Relaxed structures: CaPbS2

In CaPbS2, one Ca atom in 7 was replaced by Sc, Cu or Bi. All runs used one cell of 28 atoms, in which the atoms and the lattice relaxed.

Sc substituting for Ca in CaPbS2 (R-3m), 1 in 7, relaxed in PBEsol (GPAW):
{"group": "R-3", "cell": {"a": 10.663, "c": 20.404}, "sites": [["Ca", "18f", 0.0502, 0.8113, 0.6675], ["Pb", "3b", 0, 0, 0.5], ["Pb", "18f", 0.0458, 0.8076, 0.1655], ["S", "6c", 0, 0, 0.2543], ["S", "18f", 0.0386, 0.8202, 0.9273], ["S", "18f", 0.0506, 0.8116, 0.4108], ["Sc", "3a", 0, 0, 0]]}

Cu substituting for Ca in CaPbS2 (R-3m), 1 in 7, spin-polarized, relaxed in PBEsol (GPAW):
28
Lattice="-2.0369 5.8888 -6.722 3.9716 4.6531 6.7024 6.0612 -1.2082 -6.7336" pbc="T T T"
S 3.999 4.689 -8.486
Pb 1.983 5.887 -6.741
Pb 5.965 5.883 -6.727
Pb 4.08 2.327 -6.6
S 5.926 3.701 -5.034
S -0.142 6.988 -5
S 1.992 3.518 -4.916
S 7.988 7.015 -4.934
S 3.936 7.083 -4.936
S 4.412 0.176 -4.649
Ca 7.969 4.616 -3.412
Ca 1.869 8.223 -3.393
Ca 5.969 8.224 -3.358
Cu 6.349 0.549 -3.35
Ca 2.072 1.189 -3.324
Ca -0.048 4.681 -3.333
Ca 3.971 4.711 -3.347
S 7.654 2.107 -2.151
S -0.033 2.318 -1.769
S 1.923 5.891 -1.784
S 5.98 5.855 -1.799
S 3.901 9.387 -1.791
S 3.938 2.449 -1.618
Pb 6.009 3.447 -0.147
Pb 9.967 3.446 0.012
Pb 1.929 3.55 0.03
Pb 3.97 7.011 -0.005
S 4.021 4.684 1.769

Bi substituting for Ca in CaPbS2 (R-3m), 1 in 7, relaxed in PBEsol (GPAW):
{"group": "R-3", "cell": {"a": 10.746, "c": 20.499}, "sites": [["Bi", "3b", 0, 0, 0.5], ["Ca", "18f", 0.0468, 0.2372, 0.1668], ["Pb", "3a", 0, 0, 0], ["Pb", "18f", 0.0484, 0.2398, 0.6681], ["S", "6c", 0, 0, 0.2449], ["S", "18f", 0.0472, 0.2374, 0.9111], ["S", "18f", 0.0478, 0.238, 0.422]]}
